Relaxed structures: Y2CI2

Sheets with different numbers of (0001) layers were taken from layered Y2CI2, stacked as in the bulk. Indices refer to the conventional cell of the ordered crystal (R-3m). Each sheet stands free in vacuum, and its atoms and in-plane lattice relaxed.

Y2CI2 (R-3m), relaxed in rVV10 (VASP):
{"group": "R-3m", "cell": {"a": 3.888, "c": 31.436}, "sites": [["C", "3a", 0, 0, 0], ["I", "6c", 0, 0, 0.222], ["Y", "6c", 0, 0, 0.3752]]}

A sheet of Y2CI2 (R-3m), 1 layer, relaxed in HSE06+D3 (VASP):
5
Lattice="3.8433 0 0 -1.9217 3.3284 0 0 0 19.9934" pbc="T T F"
I 1.922 1.109 6.54
Y 0 2.219 8.693
C 0 0 9.997
Y 1.922 1.109 11.3
I 0 2.219 13.453

A sheet of Y2CI2 (R-3m), 1 layer, relaxed in rVV10 (VASP):
5
Lattice="3.8879 0 0 -1.9439 3.367 0 0 0 19.9934" pbc="T T F"
I 1.944 1.122 6.493
Y 0 2.245 8.679
C 0 0 9.997
Y 1.944 1.122 11.314
I 0 2.245 13.5

A sheet of Y2CI2 (R-3m), 1 layer, relaxed in r2SCAN+D3(BJ) (our DFT code):
5
Lattice="3.8607 0 0 -1.9304 3.3435 0 0 0 19.9934" pbc="T T F"
I 1.93 1.114 6.534
Y 0 2.229 8.688
C 0 0 9.997
Y 1.93 1.114 11.305
I 0 2.229 13.46

A sheet of Y2CI2 (R-3m), 2 layers, relaxed in HSE06+D3 (VASP):
10
Lattice="3.842 0 0 -1.921 3.3273 0 0 0 30.4474" pbc="T T F"
I 1.921 1.109 6.438
Y 0 2.218 8.591
C 0 0 9.895
Y 1.921 1.109 11.198
I 0 2.218 13.347
I 0 0 17.1
Y 1.921 1.109 19.25
C 0 2.218 20.553
Y 0 0 21.856
I 1.921 1.109 24.009

A sheet of Y2CI2 (R-3m), 2 layers, relaxed in rVV10 (VASP):
10
Lattice="3.8876 0 0 -1.9438 3.3667 0 0 0 30.4474" pbc="T T F"
I 1.944 1.122 6.481
Y 0 2.244 8.667
C 0 0 9.984
Y 1.944 1.122 11.3
I 0 2.244 13.485
I 0 0 16.963
Y 1.944 1.122 19.147
C 0 2.244 20.464
Y 0 0 21.781
I 1.944 1.122 23.966

A sheet of Y2CI2 (R-3m), 2 layers, relaxed in r2SCAN+D3(BJ) (our DFT code):
10
Lattice="3.8593 0 0 -1.9296 3.3422 0 0 0 30.4474" pbc="T T F"
I 1.93 1.114 6.519
Y 0 2.228 8.673
C 0 0 9.982
Y 1.93 1.114 11.29
I 0 2.228 13.441
I 0 0 17.006
Y 1.93 1.114 19.157
C 0 2.228 20.466
Y 0 0 21.774
I 1.93 1.114 23.929
